Relaxed structures: BaAl2O4

In BaAl2O4, every Ba atom was replaced by Ca, Sr or Pb. Each began in the structure of BaAl2O4, and the atoms and the lattice relaxed within its symmetry.

BaAl2O4 (P6322), relaxed in B1WC (VASP):
{"group": "P6_322", "cell": {"a": 5.165, "c": 8.837}, "sites": [["Al", "4f", "1/3", "2/3", 0.0537], ["Ba", "2b", 0, 0, 0.25], ["O", "2c", "1/3", "2/3", 0.25], ["O", "6g", 0, 0.3495, 0.5]]}

CaAl2O4 (P6322), unstable to distortion according to a learned potential, relaxed in PBEsol (our DFT code):
{"group": "P6_322", "cell": {"a": 5.033, "c": 8.467}, "sites": [["Al", "4f", "1/3", "2/3", 0.0483], ["Ca", "2b", 0, 0, 0.25], ["O", "2c", "1/3", "2/3", 0.25], ["O", "6g", 0, 0.3218, 0.5]]}

CaAl2O4 (P6322), unstable to distortion according to a learned potential, relaxed in r2SCAN (our DFT code):
{"group": "P6_322", "cell": {"a": 5.033, "c": 8.482}, "sites": [["Al", "4f", "1/3", "2/3", 0.0492], ["Ca", "2b", 0, 0, 0.25], ["O", "2c", "1/3", "2/3", 0.25], ["O", "6g", 0, 0.3255, 0.5]]}

CaAl2O4 (P6322), unstable to distortion according to a learned potential, relaxed in MS2 (VASP):
{"group": "P6_322", "cell": {"a": 5.037, "c": 8.485}, "sites": [["Al", "4f", "1/3", "2/3", 0.0491], ["Ca", "2b", 0, 0, 0.25], ["O", "2c", "1/3", "2/3", 0.25], ["O", "6g", 0, 0.3256, 0.5]]}

SrAl2O4 (P6322), unstable to distortion according to a learned potential, relaxed in PBEsol (our DFT code):
{"group": "P6_322", "cell": {"a": 5.092, "c": 8.671}, "sites": [["Al", "4f", "1/3", "2/3", 0.051], ["O", "2c", "1/3", "2/3", 0.25], ["O", "6g", 0, 0.3326, 0.5], ["Sr", "2b", 0, 0, 0.25]]}

SrAl2O4 (P6322), unstable to distortion according to a learned potential, relaxed in r2SCAN (our DFT code):
{"group": "P6_322", "cell": {"a": 5.099, "c": 8.686}, "sites": [["Al", "4f", "1/3", "2/3", 0.0517], ["O", "2c", "1/3", "2/3", 0.25], ["O", "6g", 0, 0.337, 0.5], ["Sr", "2b", 0, 0, 0.25]]}

SrAl2O4 (P6322), unstable to distortion according to a learned potential, relaxed in MS2 (VASP):
{"group": "P6_322", "cell": {"a": 5.103, "c": 8.689}, "sites": [["Al", "4f", "1/3", "2/3", 0.0518], ["O", "2c", "1/3", "2/3", 0.25], ["O", "6g", 0, 0.3373, 0.5], ["Sr", "2b", 0, 0, 0.25]]}

PbAl2O4 (P6322), unstable to distortion according to a learned potential, relaxed in PBEsol (our DFT code):
{"group": "P6_322", "cell": {"a": 5.106, "c": 8.733}, "sites": [["Al", "4f", "1/3", "2/3", 0.0519], ["O", "2c", "1/3", "2/3", 0.25], ["O", "6g", 0, 0.3353, 0.5], ["Pb", "2b", 0, 0, 0.25]]}

PbAl2O4 (P6322), unstable to distortion according to a learned potential, relaxed in r2SCAN (our DFT code):
{"group": "P6_322", "cell": {"a": 5.113, "c": 8.741}, "sites": [["Al", "4f", "1/3", "2/3", 0.0525], ["O", "2c", "1/3", "2/3", 0.25], ["O", "6g", 0, 0.3396, 0.5], ["Pb", "2b", 0, 0, 0.25]]}

PbAl2O4 (P6322), unstable to distortion according to a learned potential, relaxed in LDA (VASP):
{"group": "P6_322", "cell": {"a": 5.051, "c": 8.634}, "sites": [["Al", "4f", "1/3", "2/3", 0.0512], ["O", "2c", "1/3", "2/3", 0.25], ["O", "6g", 0, 0.3311, 0.5], ["Pb", "2b", 0, 0, 0.25]]}

PbAl2O4 (P6322), unstable to distortion according to a learned potential, relaxed in MS2 (VASP):
{"group": "P6_322", "cell": {"a": 5.091, "c": 8.697}, "sites": [["Al", "4f", "1/3", "2/3", 0.0521], ["O", "2c", "1/3", "2/3", 0.25], ["O", "6g", 0, 0.3361, 0.5], ["Pb", "2b", 0, 0, 0.25]]}

PbAl2O4 (P6322), unstable to distortion according to a learned potential, relaxed in B1WC (VASP):
{"group": "P6_322", "cell": {"a": 5.083, "c": 8.688}, "sites": [["Al", "4f", "1/3", "2/3", 0.0521], ["O", "2c", "1/3", "2/3", 0.25], ["O", "6g", 0, 0.3365, 0.5], ["Pb", "2b", 0, 0, 0.25]]}

SrAl2O4 (P6322), held on the lattice of BaAl2O4, relaxed in HSE06 (our DFT code):
{"group": "P6_322", "cell": {"a": 5.208, "c": 8.885}, "sites": [["Al", "4f", "1/3", "2/3", 0.0537], ["O", "2c", "1/3", "2/3", 0.25], ["O", "6g", 0, 0.3484, 0.5], ["Sr", "2b", 0, 0, 0.25]]}

SrAl2O4 (P6322), held on the lattice of BaAl2O4, relaxed in PBEsol (our DFT code):
{"group": "P6_322", "cell": {"a": 5.184, "c": 8.876}, "sites": [["Al", "4f", "1/3", "2/3", 0.053], ["O", "2c", "1/3", "2/3", 0.25], ["O", "6g", 0, 0.3416, 0.5], ["Sr", "2b", 0, 0, 0.25]]}

SrAl2O4 (P6322), held on the lattice of BaAl2O4, relaxed in r2SCAN (our DFT code):
{"group": "P6_322", "cell": {"a": 5.204, "c": 8.895}, "sites": [["Al", "4f", "1/3", "2/3", 0.0536], ["O", "2c", "1/3", "2/3", 0.25], ["O", "6g", 0, 0.347, 0.5], ["Sr", "2b", 0, 0, 0.25]]}

SrAl2O4 (P6322), held on the lattice of BaAl2O4, relaxed in MS2 (VASP):
{"group": "P6_322", "cell": {"a": 5.197, "c": 8.883}, "sites": [["Al", "4f", "1/3", "2/3", 0.0536], ["O", "2c", "1/3", "2/3", 0.25], ["O", "6g", 0, 0.3467, 0.5], ["Sr", "2b", 0, 0, 0.25]]}
